Relaxed structures: SrPtGa6

One point defect at a time was put into SrPtGa6: Pt vacancy; Ga-on-Pt antisite. The perfect cell has 32 atoms. Its lattice was held, and the atoms relaxed.

SrPtGa6 (P4/mmm), relaxed in r2SCAN+SOC:
{"group": "P4/mmm", "cell": {"a": 4.367, "c": 8.125}, "sites": [["Ga", "2h", 0.5, 0.5, 0.1524], ["Ga", "4i", 0, 0.5, 0.3311], ["Pt", "1b", 0, 0, 0.5], ["Sr", "1a", 0, 0, 0]]}

A neutral Pt vacancy in SrPtGa6 (P4/mmm), 32-atom cell, relaxed in r2SCAN:
{"group": "I4/mmm", "cell": {"a": 8.742, "c": 16.248}, "sites": [["Ga", "16m", 0.2498, 0.2498, 0.3277], ["Ga", "16n", 0, 0.2385, 0.0805], ["Ga", "16n", 0, 0.2514, 0.4153], ["Pt", "2b", 0, 0, 0.5], ["Pt", "4c", 0, 0.5, 0], ["Sr", "4d", 0, 0.5, 0.25], ["Sr", "4e", 0, 0, 0.2518]]}

A neutral Pt vacancy in SrPtGa6 (P4/mmm), 32-atom cell, relaxed in PBEsol:
{"group": "I4/mmm", "cell": {"a": 8.688, "c": 16.22}, "sites": [["Ga", "16m", 0.2499, 0.2499, 0.3269], ["Ga", "16n", 0, 0.2374, 0.0807], ["Ga", "16n", 0, 0.2516, 0.415], ["Pt", "2b", 0, 0, 0.5], ["Pt", "4c", 0, 0.5, 0], ["Sr", "4d", 0, 0.5, 0.25], ["Sr", "4e", 0, 0, 0.2522]]}

A neutral Ga-on-Pt antisite in SrPtGa6 (P4/mmm), 32-atom cell, relaxed in r2SCAN:
{"group": "I4/mmm", "cell": {"a": 8.742, "c": 16.248}, "sites": [["Ga", "2a", 0, 0, 0], ["Ga", "16m", 0.2484, 0.2484, 0.3263], ["Ga", "16n", 0, 0.2485, 0.4149], ["Ga", "16n", 0, 0.2572, 0.0867], ["Pt", "2b", 0, 0, 0.5], ["Pt", "4c", 0, 0.5, 0], ["Sr", "4d", 0, 0.5, 0.25], ["Sr", "4e", 0, 0, 0.2489]]}

A neutral Ga-on-Pt antisite in SrPtGa6 (P4/mmm), 32-atom cell, relaxed in PBEsol:
{"group": "I4/mmm", "cell": {"a": 8.688, "c": 16.22}, "sites": [["Ga", "2a", 0, 0, 0], ["Ga", "16m", 0.2483, 0.2483, 0.3258], ["Ga", "16n", 0, 0.2487, 0.4147], ["Ga", "16n", 0, 0.2568, 0.0871], ["Pt", "2b", 0, 0, 0.5], ["Pt", "4c", 0, 0.5, 0], ["Sr", "4d", 0, 0.5, 0.25], ["Sr", "4e", 0, 0, 0.2491]]}

A neutral Ga-on-Pt antisite in SrPtGa6 (P4/mmm), 32-atom cell, relaxed in r2SCAN+SOC:
{"group": "I4/mmm", "cell": {"a": 8.735, "c": 16.249}, "sites": [["Ga", "2a", 0, 0, 0], ["Ga", "16m", 0.2484, 0.2484, 0.3263], ["Ga", "16n", 0, 0.2485, 0.415], ["Ga", "16n", 0, 0.2573, 0.0867], ["Pt", "2b", 0, 0, 0.5], ["Pt", "4c", 0, 0.5, 0], ["Sr", "4d", 0, 0.5, 0.25], ["Sr", "4e", 0, 0, 0.249]]}
